Computed properties of NaInP (P-1)

NaInP was modelled from NaInSb (P1) by replacing Sb by P.

Method
We optimised the atoms and lattice with plane-wave PBEsol in Quantum ESPRESSO, keeping the symmetry. We then ran the hybrid HSE06 (VASP), the hybrid TPSSh (VASP) and optB88-vdW (VASP) on the result.

Computing times, on virtual CPUs of a shared Intel Xeon server
Method | k-points | One run
PBEsol (Quantum ESPRESSO) | 9×7×5 | 3.4 min on 16 CPUs
optB88-vdW (VASP) | 9×7×5 | not given
TPSSh (VASP) | 5×4×3 | not given
HSE06 (VASP) | 5×4×3 | not given
One run is the wall time to compute the 6-atom cell from scratch, at fixed geometry with those k-points, plus any analysis of its bands, orbitals and charges, which differs between methods.

An atom moved by 0.9 Å as the cell relaxed, so its bonds may not be those that it was built with. The cell's proportions changed by 30% as it relaxed. The formation energy's elemental references include orthorhombic P. TPSSh is a global hybrid on the meta-GGA TPSS.

Structure
The crystal is triclinic (P-1). Its primitive cell in extended XYZ format, in Å:
6
Lattice="4.0202 -0.2032 0.3484 1.579 5.3288 0.2524 0.8472 1.6664 6.6271" pbc="T T T"
Na 1.965 5.091 0.288
Na 2.713 2.318 1.568
In 3.798 3.151 4.652
In 5.748 5.721 4.18
P 1.75 4.187 5.863
P 3.775 4.888 2.62

Properties
Property | Method and value
Band gap (eV) | PBEsol gives 0.23, HSE06 gives 0.75, TPSSh gives 0.73, optB88-vdW gives 0.33
Formation energy (eV/atom) | PBEsol gives −0.291
Volume per atom (Å³) | PBEsol gives 23.62

HLE16 in the program VASP disagrees on the band gap, giving 1.10 eV. r2SCAN in the program VASP has no result, as its relaxation didn't settle in 14 steps. The machine-learned potential PET-OMAD-S has no result, as it relaxes the crystal to another structure.